DyNiSn4 (Cmmm)

The starting structure is Materials Project mp-1212896.

Method
VASP relaxed the atoms and the lattice in PBE, with PBE PAW potentials (Ni_pv, Sn_d, Dy_3), a 520 eV cutoff, Gaussian smearing of 0.1 eV and 6×6×6 k-points along the computed cell's own vectors. The spins are collinear and spin–orbit coupling is left out, so no moment has an orbital part. An atom's moment is the part within a sphere round it, so the atoms' moments needn't add up to the cell's.

Computing times, on virtual CPUs of a shared Intel Xeon server
Method | k-points | Work | Runs | Total CPU time
PBE (VASP) | 6×6×6 | 1 cell of 12 atoms, relaxed | 7 | 11 h
A total includes any relaxation, mostly from another method's geometry, and further runs for band edges, spin states, other properties or references, whose cells and meshes can differ.

A machine-learned potential finds that the relaxed structure, once disturbed, distorts and gains about 45 meV per atom or more. The 4f electrons of Dy are frozen in the core, as in Dy³⁺, so no computed moment includes theirs. By Hund's rules the free ion has 10 μB, from spin and orbit together, and a crystal's field can lower that. The PBE formation energy is against the pure elements, each relaxed by the same method, and has no fitted corrections. In a test on known compounds, such values lay typically 0.05 eV per atom from measured enthalpies, and over 0.18 in one case of ten. It doesn't show whether the crystal is stable against other compounds.

Structure
The crystal is orthorhombic, Cmmm (No. 65), with a = 4.409 Å, b = 28.638 Å, c = 4.484 Å. These and the sites are of the conventional cell, and the computed one has 12 atoms.

Element | Site | Position | Spin moment in PBE, without the 4f electrons of Dy (μB)
Ni | 4i | 0, 0.4477, 0 | 0.00
Sn | 4j | 0, 0.3915, 1/2 | 0.00
Sn | 4i | 0, 0.2856, 0 | 0.00
Sn | 4i | 0, 0.1092, 0 | 0.00
Sn | 2a | 0, 0, 0 | 0.00
Sn | 2c | 0, 1/2, 1/2 | 0.00
Dy | 4j | 0, 0.1936, 1/2 | 0.00

Results
Property | Method and value
Net spin moment of the 12-atom cell, without the 4f electrons of Dy | PBE gives 0.00 μB
Formation energy | PBE gives −0.347 eV/atom
Volume | PBE gives 23.59 Å³ per atom

In PBE the state given has no atom with a moment of 0.1 μB or more, and no gap or one of under 0.1 eV. Its spins started with sizes of 1.5 μB on Ni. The crystal was first relaxed from a start with parallel spins, and two other patterns of signs were then tried at that geometry. Both ended with much the same moments as the first. An order that wasn't tried may lie lower. The relaxation kept the symmetry of the atoms and their starting spins. Any distortions of under 0.02 Å were then averaged out.